HfZr4BN4 (Cm)

HfZr4BN4 was modelled from Hf5BN4 (I4/m) by replacing 80% of the Hf by Zr in an ordered pattern.

Method
r2SCAN: meta-GGA DFT (VASP), gave the structure
PBEsol: plane-wave DFT (VASP), relaxed for itself
PET-MAD-S 1.6: machine-learned potential, relaxed for itself

Computing times, on virtual CPUs of a shared Intel Xeon server
Method | k-points | One run
r2SCAN (VASP) | 8×8×8 | not given
r2SCAN (GPAW) | 8×8×8 | 15 min on 8 CPUs
PBEsol (VASP) | 8×8×8 | not given
SCAN+rVV10 (VASP) | 8×8×8 | not given
PET-MAD-S 1.6 | n/a | under 1 s on 1 CPU
One run is the wall time to compute the 10-atom cell from scratch, at fixed geometry with those k-points, plus any analysis of its bands, orbitals and charges, which differs between methods.

The density of states is a broadened average over interpolated bands, and can be 20% or more from the value at the Fermi level itself.

Structure
data_HfZr4BN4
_symmetry_space_group_name_H-M 'Cm'
_symmetry_Int_Tables_number 8
_cell_length_a 10.377
_cell_length_b 4.615
_cell_length_c 7.338
_cell_angle_alpha 90
_cell_angle_beta 134.97
_cell_angle_gamma 90
loop_
_atom_site_label
_atom_site_fract_x
_atom_site_fract_y
_atom_site_fract_z
B1 0.5018 0 0.0029
N1 0.701 0 0.5943
N2 0.3025 0 0.405
N3 0.0975 0 0.7944
N4 0.8965 0 0.2031
Zr1 0.9995 0 0.9987
Zr2 0.4017 0 0.2024
Zr3 0.5999 0 0.7991
Zr4 0.1987 0 0.6
Hf1 0.8009 0 0.4001

Properties
Method | Formation energy (eV/atom) | Volume per atom (Å³) | Bulk modulus (GPa) | Density of states within 0.4 eV of E_F (states/eV per atom)
r2SCAN | −1.770 | 12.43 | n/a | 0.26
PBEsol | −1.726 | 12.16 | n/a | 0.27
PET-MAD-S 1.6 | −1.753 | 12.54 | 220 | n/a

It has no band gap in r2SCAN, and the states at the Fermi level are mainly Zr d.

Stability
At 0 K, PET-MAD-S 1.6 finds no imaginary vibration in a supercell of 80 atoms.